Relaxed structures: TaNb2Ir

One point defect at a time was put into TaNb2Ir: Ta vacancy; Ir-on-Ta antisite; N interstitial. The perfect cell has 32 atoms. Its lattice was held, and the atoms relaxed.

TaNb2Ir (P42/mmc), relaxed in PBEsol:
{"group": "P4_2/mmc", "cell": {"a": 5.097, "c": 5.146}, "sites": [["Ir", "2c", 0, 0.5, 0], ["Nb", "4k", 0.2492, 0.5, 0.5], ["Ta", "2e", 0, 0, 0.25]]}

TaNb2Ir (P42/mmc), relaxed in r2SCAN+D3(BJ):
{"group": "P4_2/mmc", "cell": {"a": 5.107, "c": 5.157}, "sites": [["Ir", "2c", 0, 0.5, 0], ["Nb", "4k", 0.2493, 0.5, 0.5], ["Ta", "2e", 0, 0, 0.25]]}

A neutral Ta vacancy in TaNb2Ir (P42/mmc), 32-atom cell, relaxed in r2SCAN:
{"group": "I-4m2", "cell": {"a": 10.26, "c": 10.36}, "sites": [["Ir", "8i", 0, 0.2487, 0.6263], ["Ir", "8i", 0, 0.2521, 0.1276], ["Nb", "16j", 0.1242, 0.2489, 0.8782], ["Nb", "16j", 0.1251, 0.2473, 0.3756], ["Ta", "2b", 0, 0, 0.5], ["Ta", "2c", 0, 0.5, 0.25], ["Ta", "2d", 0, 0.5, 0.75], ["Ta", "4e", 0, 0, 0.2329], ["Ta", "4f", 0, 0.5, 0.5008]]}

A neutral Ta vacancy in TaNb2Ir (P42/mmc), 32-atom cell, relaxed in PBEsol:
{"group": "I-4m2", "cell": {"a": 10.194, "c": 10.292}, "sites": [["Ir", "8i", 0, 0.2485, 0.6266], ["Ir", "8i", 0, 0.2523, 0.1272], ["Nb", "16j", 0.1244, 0.2489, 0.8782], ["Nb", "16j", 0.125, 0.2472, 0.3755], ["Ta", "2b", 0, 0, 0.5], ["Ta", "2c", 0, 0.5, 0.25], ["Ta", "2d", 0, 0.5, 0.75], ["Ta", "4e", 0, 0, 0.2323], ["Ta", "4f", 0, 0.5, 0.5007]]}

A neutral Ir-on-Ta antisite in TaNb2Ir (P42/mmc), 32-atom cell, relaxed in r2SCAN:
{"group": "I-4m2", "cell": {"a": 10.26, "c": 10.36}, "sites": [["Ir", "2a", 0, 0, 0], ["Ir", "8i", 0, 0.2484, 0.6265], ["Ir", "8i", 0, 0.2531, 0.1291], ["Nb", "16j", 0.1247, 0.2477, 0.8765], ["Nb", "16j", 0.1252, 0.2488, 0.3768], ["Ta", "2b", 0, 0, 0.5], ["Ta", "2c", 0, 0.5, 0.25], ["Ta", "2d", 0, 0.5, 0.75], ["Ta", "4e", 0, 0, 0.2446], ["Ta", "4f", 0, 0.5, 0.5004]]}

A neutral Ir-on-Ta antisite in TaNb2Ir (P42/mmc), 32-atom cell, relaxed in PBEsol:
{"group": "I-4m2", "cell": {"a": 10.194, "c": 10.292}, "sites": [["Ir", "2a", 0, 0, 0], ["Ir", "8i", 0, 0.2486, 0.6263], ["Ir", "8i", 0, 0.253, 0.1287], ["Nb", "16j", 0.1247, 0.2475, 0.8765], ["Nb", "16j", 0.1251, 0.2489, 0.3767], ["Ta", "2b", 0, 0, 0.5], ["Ta", "2c", 0, 0.5, 0.25], ["Ta", "2d", 0, 0.5, 0.75], ["Ta", "4e", 0, 0, 0.245], ["Ta", "4f", 0, 0.5, 0.5004]]}

A neutral N interstitial in TaNb2Ir (P42/mmc), 32-atom cell, relaxed in r2SCAN (doubtful: the cell's symmetry or starting geometry may have kept it from a lower structure):
33
Lattice="5.13 5.13 5.1798 -5.13 5.13 -5.1798 -5.13 -5.13 5.1798" pbc="T T T"
Nb -6.413 2.582 -2.579
Nb -3.856 2.574 -2.584
Ir -2.593 5.105 -2.574
Nb -7.727 1.253 -0.013
Nb -2.569 1.286 0.006
Ir -5.095 2.518 -0.045
Ir -0.038 2.549 -0.003
Nb -2.576 3.855 0.016
Nb -2.557 6.415 0.023
Ir 0.016 7.694 0.042
Ta -5.143 0.009 1.302
Ta -0.013 -0.001 1.301
Ta -0.004 5.129 1.3
Nb -3.857 -2.544 2.58
Ir -2.578 0.029 2.561
Nb 1.24 2.545 2.616
Nb -3.824 2.554 2.627
Nb -1.284 2.578 2.589
Ir -2.538 5.145 2.619
Ir 2.505 5.178 2.647
Nb -6.412 2.483 2.69
Ta -5.15 -0.007 3.891
Ta 0.009 0.035 3.861
Ta -0.007 5.136 3.891
Nb -2.659 -1.27 5.092
Nb -2.589 1.319 5.154
Ir 0.003 2.605 5.163
Nb -2.564 3.859 5.194
Nb 2.57 3.86 5.181
N -1.304 -1.276 6.488
Ta 0.079 0.091 6.481
Nb -1.287 2.566 7.766
Ta 0.023 0.022 9.102

A neutral N interstitial in TaNb2Ir (P42/mmc), 32-atom cell, relaxed in PBEsol (doubtful: the cell's symmetry or starting geometry may have kept it from a lower structure):
33
Lattice="5.097 5.097 5.1462 -5.097 5.097 -5.1462 -5.097 -5.097 5.1462" pbc="T T T"
Nb -6.371 2.566 -2.561
Nb -3.831 2.556 -2.566
Ir -2.577 5.069 -2.557
Nb -7.68 1.246 -0.011
Nb -2.554 1.279 0.006
Ir -5.07 2.511 -0.034
Ir -0.04 2.533 -0.003
Nb -2.562 3.83 0.017
Nb -2.54 6.375 0.022
Ir 0.016 7.645 0.043
Ta -5.112 0.011 1.293
Ta -0.015 -0.002 1.293
Ta -0.002 5.095 1.293
Ir -2.562 0.029 2.543
Nb -3.832 -2.527 2.564
Nb -3.8 2.54 2.612
Nb 1.233 2.527 2.597
Nb -1.276 2.563 2.571
Ir -2.519 5.112 2.603
Ir 2.498 5.137 2.62
Nb -6.372 2.46 2.68
Ta 0.006 0.036 3.838
Ta -5.116 -0.006 3.866
Ta -5.074 5.116 3.894
Ta -0.006 5.104 3.866
Nb -2.649 -1.262 5.052
Nb -2.57 1.31 5.12
Ir 0.002 2.591 5.129
Nb 2.553 3.836 5.147
Nb -2.547 3.834 5.161
N -1.289 -1.274 6.44
Ta 0.088 0.101 6.439
Nb -1.28 2.548 7.715

A neutral N interstitial in TaNb2Ir (P42/mmc), 32-atom cell, relaxed in r2SCAN+D3(BJ) (doubtful: this method may have relaxed the cell to another structure than the given one):
33
Lattice="5.1073 5.1073 5.1571 -5.1073 5.1073 -5.1571 -5.1073 -5.1073 5.1571" pbc="T T T"
Ta -5.109 5.102 -3.863
Nb -3.829 2.58 -2.59
Ir -2.564 5.091 -2.576
Ir -5.038 2.477 -0.079
Nb -7.673 1.249 -0.012
Nb -2.544 1.269 0.025
Ir -0.012 2.541 0.001
Nb -2.548 3.826 -0.004
Nb -2.548 6.378 0.009
Ir 0.012 7.662 0.016
Ta -5.103 -0.006 1.286
Ta -5.018 5.138 1.277
Ta -0.016 5.104 1.282
Nb -6.374 -2.543 2.572
Nb -3.831 -2.544 2.572
Ir -2.553 0.013 2.557
Nb -6.366 2.474 2.619
Nb -3.809 2.544 2.596
Nb 1.239 2.528 2.598
Nb -1.276 2.553 2.573
Ir -2.535 5.108 2.592
Nb -1.266 7.66 2.574
Ir 2.436 5.213 2.7
Ta 0.01 0.014 3.846
Ta -5.114 -0.003 3.865
Ta -5.077 5.123 3.899
Ta -0.028 5.097 3.864
Nb -2.588 -1.287 5.063
Nb -2.574 1.306 5.128
Ir -0.001 2.569 5.145
Nb -2.55 3.837 5.158
Nb 2.561 3.829 5.17
N -1.527 -1.036 6.681
